Relaxed structures: Ti6Co7Al16

In Ti6Co7Al16, one Ti atom in 6 was replaced by Sc, Mo or W. All runs used one cell of 29 atoms, in which the atoms and the lattice relaxed.

Sc substituting for Ti in Ti6Co7Al16 (Fm-3m), 1 in 6, spin-polarized, relaxed in PBEsol:
{"group": "I4mm", "cell": {"a": 8.317, "c": 11.606}, "sites": [["Al", "8d", 0, 0.2351, 0.8807], ["Al", "8d", 0, 0.2397, 0.1181], ["Al", "8d", 0, 0.3203, 0.6601], ["Al", "8d", 0, 0.3265, 0.3406], ["Co", "2a", 0, 0, 0.0016], ["Co", "4b", 0, 0.5, 0.001], ["Co", "8c", 0.2494, 0.2494, 0.2507], ["Sc", "2a", 0, 0, 0.3094], ["Ti", "2a", 0, 0, 0.6751], ["Ti", "8c", 0.1979, 0.1979, 0.5027]]}

Mo substituting for Ti in Ti6Co7Al16 (Fm-3m), 1 in 6, relaxed in PBEsol:
{"group": "I4mm", "cell": {"a": 8.211, "c": 11.678}, "sites": [["Al", "8d", 0, 0.2369, 0.8806], ["Al", "8d", 0, 0.2381, 0.1181], ["Al", "8d", 0, 0.3196, 0.3398], ["Al", "8d", 0, 0.3198, 0.6618], ["Co", "2a", 0, 0, 0.9991], ["Co", "4b", 0, 0.5, 0.0012], ["Co", "8c", 0.2496, 0.2496, 0.7497], ["Mo", "2a", 0, 0, 0.6897], ["Ti", "2a", 0, 0, 0.3067], ["Ti", "8c", 0.1827, 0.1827, 0.5005]]}

Mo substituting for Ti in Ti6Co7Al16 (Fm-3m), 1 in 6, relaxed in HSE06:
{"group": "I4mm", "cell": {"a": 8.208, "c": 11.65}, "sites": [["Al", "8d", 0, 0.2372, 0.8805], ["Al", "8d", 0, 0.2381, 0.1182], ["Al", "8d", 0, 0.32, 0.3395], ["Al", "8d", 0, 0.3207, 0.6625], ["Co", "2a", 0, 0, 0.9984], ["Co", "4b", 0, 0.5, 0.0015], ["Co", "8c", 0.2494, 0.2494, 0.7495], ["Mo", "2a", 0, 0, 0.6839], ["Ti", "2a", 0, 0, 0.3126], ["Ti", "8c", 0.1788, 0.1788, 0.5003]]}

W substituting for Ti in Ti6Co7Al16 (Fm-3m), 1 in 6, relaxed in PBEsol:
{"group": "I4mm", "cell": {"a": 8.213, "c": 11.663}, "sites": [["Al", "8d", 0, 0.2369, 0.8808], ["Al", "8d", 0, 0.2379, 0.118], ["Al", "8d", 0, 0.3193, 0.3399], ["Al", "8d", 0, 0.3222, 0.662], ["Co", "2a", 0, 0, 0.9995], ["Co", "4b", 0, 0.5, 0.001], ["Co", "8c", 0.2487, 0.2487, 0.7493], ["Ti", "2a", 0, 0, 0.3063], ["Ti", "8c", 0.1809, 0.1809, 0.5019], ["W", "2a", 0, 0, 0.6847]]}

W substituting for Ti in Ti6Co7Al16 (Fm-3m), 1 in 6, relaxed in HSE06:
{"group": "I4mm", "cell": {"a": 8.211, "c": 11.636}, "sites": [["Al", "8d", 0, 0.2374, 0.8806], ["Al", "8d", 0, 0.2379, 0.1182], ["Al", "8d", 0, 0.3197, 0.3396], ["Al", "8d", 0, 0.3226, 0.6624], ["Co", "2a", 0, 0, 0.9987], ["Co", "4b", 0, 0.5, 0.0012], ["Co", "8c", 0.2485, 0.2485, 0.7493], ["Ti", "2a", 0, 0, 0.3124], ["Ti", "8c", 0.1778, 0.1778, 0.5014], ["W", "2a", 0, 0, 0.6805]]}
